Crystal record: Mg2CrFeAl2O8 (Imm2)

This crystal was modelled from MgFeAlO4 (Imma) by replacing 50% of the Fe by Cr in an ordered pattern.

Method
The geometry is from PBEsol (420 eV cutoff) under symmetry constraints. Values from the machine-learned potential PET-OMat-S and r2SCAN follow a separate relaxation.

Computing times, on virtual CPUs of a shared AMD EPYC server
Method | k-points | One run
PBEsol | 8×8×8 | 2.4 min on 1 CPU
r2SCAN | 8×8×8 | 2.8 min on 1 CPU
HSE06 | 8×8×8 | 87 s on 16 CPUs
PET-OMat-S | n/a | under 1 s on 1 CPU
One run is the wall time to compute the 14-atom cell from scratch, at fixed geometry with those k-points, plus any analysis of its bands, orbitals and charges, which differs between methods.

Bulk Mg2CrFeAl2O8 was computed with parallel spins. At its relaxed geometry under PBEsol, the lower of two antiparallel starts ends about 20 meV per magnetic atom lower, so the moment, gap and stability given are not the ground state's.

Structure
The crystal is orthorhombic (Imm2). Its primitive cell in fractional coordinates:
a, b, c = 5.812, 5.812, 5.812 Å; α, β, γ = 120.76°, 119.9°, 89.43°
O 0.774 0.2477 0.5263
O 0.2267 0.7512 0.4756
O 0.2214 0.2477 0.9737
O 0.7756 0.7512 0.0244
O 0.7703 0.2631 0.9928
O 0.2317 0.734 0.0023
O 0.7703 0.7775 0.5072
O 0.2317 0.2294 0.4977
Mg 0.5017 0.0005 0.5012
Mg 0.9992 0.0005 0.9988
Al 0.9983 0.4954 0.997
Al 0.9983 0.0013 0.503
Cr 0.3702 0.6202 0.75
Fe 0.6304 0.3804 0.25

Properties
Band gap (eV): PBEsol gives 0.00, r2SCAN gives 0.39
Formation energy (eV/atom): PBEsol gives −2.372, r2SCAN gives −2.660
Spin moment per atom (μB): PBEsol gives 0.54, r2SCAN gives 0.57
Volume per atom (Å³): PBEsol gives 9.87, PET-OMat-S gives 10.31, r2SCAN gives 9.89

It has no band gap in PBEsol, and the states at the Fermi level are mainly Fe d and Cr d. PBEsol+DMFT in the program w2dynamics has no result, as its self-consistent loop didn't settle.

Stability
At 0 K, PBEsol finds no imaginary vibration at the zone centre.